Relaxed structures: Sc3Al2N5

Biaxial strain was applied to Sc3Al2N5 in the (0001) plane. Positive strain is tensile. Indices refer to the conventional cell of the ordered crystal (R-3m). On the cubic axes of the simpler crystal in which Al and Sc aren't told apart, (0001) is of the type {111}. The atoms and the rest of the lattice relaxed, so that the only stress is the imposed one.

Sc3Al2N5 (R-3m), +0.8% biaxial strain in the (0001) plane, relaxed in PBE (VASP):
{"group": "R-3m", "cell": {"a": 3.111, "c": 37.379}, "sites": [["Al", "6c", 0, 0, 0.101], ["N", "3a", 0, 0, 0], ["N", "6c", 0, 0, 0.202], ["N", "6c", 0, 0, 0.404], ["Sc", "3b", 0, 0, 0.5], ["Sc", "6c", 0, 0, 0.298]]}

Sc3Al2N5 (R-3m), +1.6% biaxial strain in the (0001) plane, relaxed in PBE (VASP):
{"group": "R-3m", "cell": {"a": 3.136, "c": 37.271}, "sites": [["Al", "6c", 0, 0, 0.1009], ["N", "3a", 0, 0, 0], ["N", "6c", 0, 0, 0.202], ["N", "6c", 0, 0, 0.4039], ["Sc", "3b", 0, 0, 0.5], ["Sc", "6c", 0, 0, 0.298]]}

Sc3Al2N5 (R-3m), +2.4% biaxial strain in the (0001) plane, relaxed in PBE (VASP):
{"group": "R-3m", "cell": {"a": 3.16, "c": 37.162}, "sites": [["Al", "6c", 0, 0, 0.1009], ["N", "3a", 0, 0, 0], ["N", "6c", 0, 0, 0.2019], ["N", "6c", 0, 0, 0.4039], ["Sc", "3b", 0, 0, 0.5], ["Sc", "6c", 0, 0, 0.298]]}

Sc3Al2N5 (R-3m), +2.4% biaxial strain in the (0001) plane, other dimensions held, relaxed in PBE (VASP):
{"group": "R-3m", "cell": {"a": 3.16, "c": 37.488}, "sites": [["Al", "6c", 0, 0, 0.1009], ["N", "3a", 0, 0, 0], ["N", "6c", 0, 0, 0.2019], ["N", "6c", 0, 0, 0.4039], ["Sc", "3b", 0, 0, 0.5], ["Sc", "6c", 0, 0, 0.298]]}
